Relaxed structures: BaSrTi2O6

In BaSrTi2O6, a fraction x of the Ti atoms was replaced by Hf. Every composition used one cell of 10 atoms with 2 of these sites, and the atoms and the lattice relaxed.

BaSrHfTiO6 (F-43m), relaxed in PBE (VASP):
{"group": "F-43m", "cell": {"a": 8.145}, "sites": [["Ba", "4a", 0, 0, 0], ["Hf", "4d", 0.25, 0.25, 0.75], ["O", "24g", 0.0059, 0.25, 0.25], ["Sr", "4b", 0, 0, 0.5], ["Ti", "4c", 0.25, 0.25, 0.25]]}
